Relaxed structures: Fe2CoNiB4

In Fe2CoNiB4, every Ni atom was replaced by Mn, Pd or Pt. Each began in the structure of Fe2CoNiB4, and the atoms and the lattice relaxed within its symmetry.

Fe2CoPtB4 (Pm), held on the lattice of Fe2CoNiB4, spin-polarized, relaxed in PBEsol (VASP):
{"group": "Pm", "cell": {"a": 3.939, "b": 2.988, "c": 5.204, "beta": 90.58}, "sites": [["B", "1a", 0.1225, 0, 0.99], ["B", "1a", 0.3959, 0, 0.4459], ["B", "1b", 0.6247, 0.5, 0.516], ["B", "1b", 0.8661, 0.5, 0.0499], ["Co", "1a", 0.8727, 0, 0.3142], ["Fe", "1a", 0.6254, 0, 0.8341], ["Fe", "1b", 0.3723, 0.5, 0.1743], ["Pt", "1b", 0.1203, 0.5, 0.6757]]}
